Monoclinic Fe2Cr2O7 from first principles

The starting structure is that of Mn2V2O7 (C2/m), with Mn replaced by Cr, and V replaced by Fe.

Method
VASP relaxed the atoms and the lattice in PBE+U, with PBE PAW potentials (O, Cr_pv, Fe_pv), a 520 eV cutoff, Gaussian smearing of 0.05 eV, U = 3.7 eV on Cr d, U = 5.3 eV on Fe d and 5×5×5 k-points along the computed cell's own vectors. r2SCAN was run once at that geometry, with no U, from the same starting spins. Its potential for Cr has the 3p shell in the core. The spins are collinear and spin–orbit coupling is left out, so no moment has an orbital part. An atom's moment is the part within a sphere round it, so the atoms' moments needn't add up to the cell's. In a test, such moments on V to Ni lay typically 0.2 to 0.4 μB from measured ordered moments. In a test, a search of spin orders like the one below ended with antiparallel spins for three in four known antiferromagnets, and with parallel ones for seven in eight ferromagnets.

Computing times, on virtual CPUs of a shared server
Method | k-points | Work | Runs | Total CPU time
PBE+U (VASP) | 5×5×5 | 1 cell of 11 atoms, relaxed | 8 | 2.8 h
r2SCAN (VASP) | 5×5×5 | 1 cell of 11 atoms, fixed geometry | 1 | 14 min
A total includes any relaxation, mostly from another method's geometry, and further runs for band edges, spin states, other properties or references, whose cells and meshes can differ.

In a metal, r2SCAN tends to overstate moments. The PBE+U formation energy is against the pure elements, each relaxed by the same method but with no U on Cr or Fe. It includes the fitted corrections of Wang et al. (2021) that the Materials Project uses: −0.687 eV for each O, −1.999 eV for each Cr and −2.256 eV for each Fe. In a test on known compounds, such values lay typically 0.05 eV per atom from measured enthalpies, and over 0.18 in one case of ten. It doesn't show whether the crystal is stable against other compounds.

Structure
The crystal is monoclinic (C2/m). Its 11-atom cell in extended XYZ format, in Å:
11
Lattice="2.9709 -4.3746 0.0675 2.9709 4.3746 0.0675 -0.8412 0 5.1167" pbc="T T T"
O 2.55 0 2.626
O 0.949 1.618 4.145
O 4.151 1.618 1.106
O 0.949 -1.618 4.145
O 4.151 -1.618 1.106
O 0.2 0 1.292
O 4.901 0 3.96
Cr 2.971 2.752 0.068
Cr 2.971 -2.752 0.068
Fe 4.214 0 2.084
Fe 0.887 0 3.168

Spin moments in μB, in the same order of atoms:
PBE+U: 0.14 −0.04 −0.04 −0.04 −0.04 0.02 0.02 2.80 2.80 4.01 4.01
r2SCAN: 0.30 0.06 0.06 0.06 0.06 0.10 0.10 2.70 2.70 3.69 3.69

Results
Net spin moment of the 11-atom cell: PBE+U gives 14.00 μB, r2SCAN gives 14.00 μB
Formation energy: PBE+U gives −1.704 eV/atom
Volume: PBE+U gives 12.14 Å³ per atom

In PBE+U the state given has parallel spins, and no gap or one of under 0.1 eV. Its spins started with sizes of 4 μB on Cr and 5 μB on Fe. The crystal was first relaxed from a start with parallel spins, and two other patterns of signs were then tried at that geometry. The first state is the one given. The nearest other had antiparallel spins that cancel, and lay 50 meV per atom of Cr or Fe above it. An order that wasn't tried may lie lower. The relaxation kept the symmetry of the atoms and their starting spins. Any distortions of under 0.02 Å were then averaged out.